Crystal record: Li2BaCaSbAs (C2/m)

This crystal was derived from Li2BaCaP2 (P-3m1) by replacing P by As, then replacing 50% of the As by Sb in an ordered pattern.

Structure relaxed by HSE06 in our DFT code. Relaxed separately: r2SCAN (our DFT code) and the machine-learned potential MACE-MPA-0.

Computing times, on virtual CPUs of a shared AMD EPYC server
Method | k-points | One run
HSE06 (our DFT code) | 4×4×4 | 72 s on 4 CPUs
r2SCAN (our DFT code) | 6×6×6 | 2.9 min on 1 CPU
SCAN (VASP) | 6×6×6 | not given
SCAN+rVV10 (VASP) | 6×6×6 | not given
RS-DDH (VASP) | 3×3×3 | not given
MACE-MPA-0 | n/a | under 1 s on 1 CPU
One run is the wall time to compute the 12-atom cell from scratch, at fixed geometry with those k-points, plus any analysis of its bands, orbitals and charges, which differs between methods. One run of RS-DDH (VASP) leaves out the run for its permittivity. Semilocal runs correct the energies, forces and stresses of HSE06 (our DFT code) for a coarse k-mesh, and a single run's time leaves them out.

Spin-orbit coupling is left out of the properties listed below, though the crystal holds Sb. The HSE06 k-mesh is coarse, which can put its gap about 0.05 eV off.

The crystal is monoclinic (C2/m). Its primitive cell in fractional coordinates:
a, b, c = 4.682, 8.112, 9.373 Å; α, β, γ = 115.66°, 104.46°, 90°
Li 0.8395 0.1834 0.6791
Li 0.3362 0.6609 0.6724
Li 0.1638 0.8391 0.3276
Li 0.6605 0.3166 0.3209
As 0.6431 0.9756 0.2862
As 0.8569 0.5244 0.7138
Sb 0.137 0.4708 0.2741
Sb 0.363 0.0292 0.7259
Ca 0.75 0.75 0.5
Ca 0.25 0.25 0.5
Ba 0.0018 0.9884 0.0036
Ba 0.4982 0.5116 0.9964

Property | HSE06 | r2SCAN | MACE-MPA-0
Band gap (eV) | 1.02 | 0.83 | n/a
Formation energy (eV/atom) | −1.109 | −1.158 | −0.971
Volume per atom (Å³) | 25.69 | 25.80 | 25.81
Bulk modulus (GPa) | n/a | n/a | 37
Harmonic-mean hole mass (m_e) | n/a | 0.22 | n/a
Shear modulus (GPa) | n/a | n/a | 26

In HSE06 the gap is indirect. Local-orbital PBEsol in the program CP2K disagrees on the band gap, giving 0.23 eV. PBEsol in our DFT code disagrees on the band gap, giving 0.35 eV.

At 0 K, HSE06 finds no imaginary vibration at the zone centre. Its HSE06 energy of mixing from Li2BaCaAs2 and Li2BaCaSb2 in the P-3m1 structure is +14 meV/atom.